Ag3Sn4 (P-3m1)

This crystal was derived from Au3Sn4 (C2/m) by replacing Au by Ge, then replacing Ge by Ag.

The geometry is from r2SCAN (VASP, 500 eV cutoff) under symmetry constraints. Single-point runs followed with RPA@r2SCAN (VASP). Values from PBEsol (VASP) and the machine-learned potential PET-OMat-S follow a separate relaxation.

Computing times, on virtual CPUs of a shared AMD EPYC server
Method | k-points | One run
r2SCAN (VASP) | 11×11×3 | not given
r2SCAN (GPAW) | 11×11×3 | 3.2 min on 8 CPUs
PBEsol (VASP) | 11×11×3 | not given
LAK (VASP) | 11×11×3 | not given
RPA@r2SCAN (VASP) | n/a | not given
PET-OMat-S | n/a | under 1 s on 1 CPU
One run is the wall time to compute the 7-atom cell from scratch, at fixed geometry with those k-points, plus any analysis of its bands, orbitals and charges, which differs between methods. The RPA's time for a cell covers about twenty starts of its program, on the primitive cell and several k-meshes, which count as one run.

A machine-learned potential finds that this structure, once disturbed, distorts and gains at least 38 meV per atom. The RPA's numerical error is about 5 meV per atom in a crystal with a clear gap and 15 in one without, or at times three times that, so it doesn't resolve smaller differences. The density of states is a broadened average over interpolated bands, and can be 20% or more from the value at the Fermi level itself. A review of the runs doubts the density of states, as the average over energy may be far from the value at the Fermi level itself, and can even change the other way.

Property | r2SCAN | PBEsol | RPA@r2SCAN | PET-OMat-S
Formation energy (eV/atom) | 0.153 | 0.041 | 0.152 | 0.083
Volume per atom (Å³) | 23.94 | 23.23 | n/a | 25.02
Density of states at E_F (states/eV per atom) | 0.38 | 0.39 | n/a | n/a

It has no band gap in r2SCAN.

At 0 K, PET-OMat-S finds almost no stiffness against one strain. In r2SCAN it is unstable against its elements.

data_Ag3Sn4
_symmetry_space_group_name_H-M 'P-3m1'
_symmetry_Int_Tables_number 164
_cell_length_a 4.273
_cell_length_b 4.273
_cell_length_c 10.6
_cell_angle_alpha 90
_cell_angle_beta 90
_cell_angle_gamma 120
loop_
_atom_site_label
_atom_site_fract_x
_atom_site_fract_y
_atom_site_fract_z
Sn1 0.3333 0.6667 0.41
Sn2 0.6667 0.3333 0.1361
Ag1 0 0 0
Ag2 0 0 0.2711